Relaxed structures: GeSi3

In GeSi3, one Si atom in 48 (site 8 of 12) was replaced by P or In. All runs used one cell of 64 atoms, in which the atoms and the lattice relaxed.

P substituting for Si (site 8 of 12) in GeSi3 (P3m1), 1 in 48, spin-polarized, relaxed in PBEsol:
{"group": "P3m1", "cell": {"a": 7.734, "c": 25.407}, "sites": [["Ge", "1a", 0, 0, 0.2663], ["Ge", "1a", 0, 0, 0.7655], ["Ge", "1b", "1/3", "2/3", 0.6393], ["Ge", "1b", "1/3", "2/3", 0.8916], ["Ge", "3d", 0.333, 0.1665, 0.6374], ["Ge", "3d", 0.3336, 0.1668, 0.8921], ["Ge", "3d", 0.5002, 0.0003, 0.2667], ["Ge", "3d", 0.5005, 0.0011, 0.7647], ["P", "1a", 0, 0, 0.5128], ["Si", "1a", 0, 0, 0.0173], ["Si", "1a", 0, 0, 0.1105], ["Si", "1a", 0, 0, 0.3612], ["Si", "1a", 0, 0, 0.6044], ["Si", "1a", 0, 0, 0.86], ["Si", "1b", "1/3", "2/3", 0.1413], ["Si", "1b", "1/3", "2/3", 0.2343], ["Si", "1b", "1/3", "2/3", 0.3907], ["Si", "1b", "1/3", "2/3", 0.4832], ["Si", "1b", "1/3", "2/3", 0.7335], ["Si", "1b", "1/3", "2/3", 0.9866], ["Si", "3d", 0.0002, 0.5001, 0.1105], ["Si", "3d", 0.0003, 0.5001, 0.0173], ["Si", "3d", 0.0016, 0.5008, 0.6064], ["Si", "3d", 0.0028, 0.5014, 0.5142], ["Si", "3d", 0.3316, 0.1658, 0.7323], ["Si", "3d", 0.3322, 0.1661, 0.3914], ["Si", "3d", 0.3334, 0.1667, 0.141], ["Si", "3d", 0.3334, 0.1667, 0.987], ["Si", "3d", 0.3335, 0.1667, 0.234], ["Si", "3d", 0.3349, 0.1674, 0.4843], ["Si", "3d", 0.5002, 0.0004, 0.3616], ["Si", "3d", 0.5003, 0.0006, 0.8595]]}

In substituting for Si (site 8 of 12) in GeSi3 (P3m1), 1 in 48, spin-polarized, relaxed in PBEsol:
{"group": "P3m1", "cell": {"a": 7.744, "c": 25.627}, "sites": [["Ge", "1a", 0, 0, 0.2661], ["Ge", "1a", 0, 0, 0.7658], ["Ge", "1b", "1/3", "2/3", 0.639], ["Ge", "1b", "1/3", "2/3", 0.8939], ["Ge", "3d", 0.0012, 0.5006, 0.2643], ["Ge", "3d", 0.0018, 0.5009, 0.7675], ["Ge", "3d", 0.3328, 0.1664, 0.8928], ["Ge", "3d", 0.3366, 0.1683, 0.6416], ["In", "1a", 0, 0, 0.516], ["Si", "1a", 0, 0, 0.0173], ["Si", "1a", 0, 0, 0.1097], ["Si", "1a", 0, 0, 0.3605], ["Si", "1a", 0, 0, 0.6136], ["Si", "1a", 0, 0, 0.86], ["Si", "1b", "1/3", "2/3", 0.1395], ["Si", "1b", "1/3", "2/3", 0.2314], ["Si", "1b", "1/3", "2/3", 0.39], ["Si", "1b", "1/3", "2/3", 0.4829], ["Si", "1b", "1/3", "2/3", 0.7336], ["Si", "1b", "1/3", "2/3", 0.9878], ["Si", "3d", 0.0011, 0.5005, 0.8612], ["Si", "3d", 0.0015, 0.5008, 0.3581], ["Si", "3d", 0.3324, 0.1662, 0.2326], ["Si", "3d", 0.3329, 0.1664, 0.1404], ["Si", "3d", 0.3331, 0.1665, 0.987], ["Si", "3d", 0.3368, 0.1684, 0.7353], ["Si", "3d", 0.3377, 0.1688, 0.3888], ["Si", "3d", 0.3508, 0.1754, 0.4802], ["Si", "3d", 0.5003, 0.0006, 0.0174], ["Si", "3d", 0.5004, 0.0007, 0.1098], ["Si", "3d", 0.5006, 0.0012, 0.514], ["Si", "3d", 0.5007, 0.0014, 0.6068]]}
